Relaxed structures: Ga2S3

In Ga2S3, every S atom was replaced by O, Se or Te. Each began in the structure of Ga2S3, and the atoms and the lattice relaxed within its symmetry.

Ga2S3 (Cc), relaxed in LDA (VASP):
{"group": "Cc", "cell": {"a": 10.931, "b": 6.295, "c": 6.937, "beta": 121.04}, "sites": [["Ga", "4a", 0.2974, 0.4316, 0.8808], ["Ga", "4a", 0.4563, 0.0963, 0.3727], ["S", "4a", 0.0066, 0.0833, 0.016], ["S", "4a", 0.1593, 0.3983, 0.4941], ["S", "4a", 0.3194, 0.0803, 0.9874]]}

Ga2O3 (Cc), relaxed in LDA (VASP):
{"group": "Cc", "cell": {"a": 9.463, "b": 5.833, "c": 5.202, "beta": 115.31}, "sites": [["Ga", "4a", 0.0352, 0.3731, 0.1002], ["Ga", "4a", 0.1941, 0.1038, 0.6994], ["O", "4a", 0.0769, 0.1244, 0.9338], ["O", "4a", 0.121, 0.3779, 0.4962], ["O", "4a", 0.3338, 0.0585, 0.5194]]}

Ga2Se3 (Cc), relaxed in LDA (VASP):
{"group": "Cc", "cell": {"a": 11.447, "b": 6.596, "c": 7.272, "beta": 120.7}, "sites": [["Ga", "4a", 0.2971, 0.4342, 0.8788], ["Ga", "4a", 0.4576, 0.0938, 0.3721], ["Se", "4a", 0.0107, 0.0844, 0.0239], ["Se", "4a", 0.1587, 0.3861, 0.4911], ["Se", "4a", 0.315, 0.0791, 0.9851]]}

Ga2Te3 (Cc), relaxed in LDA (VASP):
{"group": "Cc", "cell": {"a": 12.34, "b": 7.11, "c": 7.851, "beta": 120.37}, "sites": [["Ga", "4a", 0.2957, 0.4371, 0.875], ["Ga", "4a", 0.4585, 0.0892, 0.372], ["Te", "4a", 0.0135, 0.0866, 0.0308], ["Te", "4a", 0.1584, 0.3761, 0.4884], ["Te", "4a", 0.313, 0.0803, 0.9849]]}

Ga2Se3 (Cc), held on the lattice of Ga2S3, relaxed in LDA (VASP):
{"group": "Cc", "cell": {"a": 10.931, "b": 6.295, "c": 6.937, "beta": 121.04}, "sites": [["Ga", "4a", 0.2969, 0.432, 0.8763], ["Ga", "4a", 0.4592, 0.0932, 0.3789], ["Se", "4a", 0.0218, 0.0728, 0.0297], ["Se", "4a", 0.156, 0.366, 0.4808], ["Se", "4a", 0.3051, 0.0712, 0.9853]]}
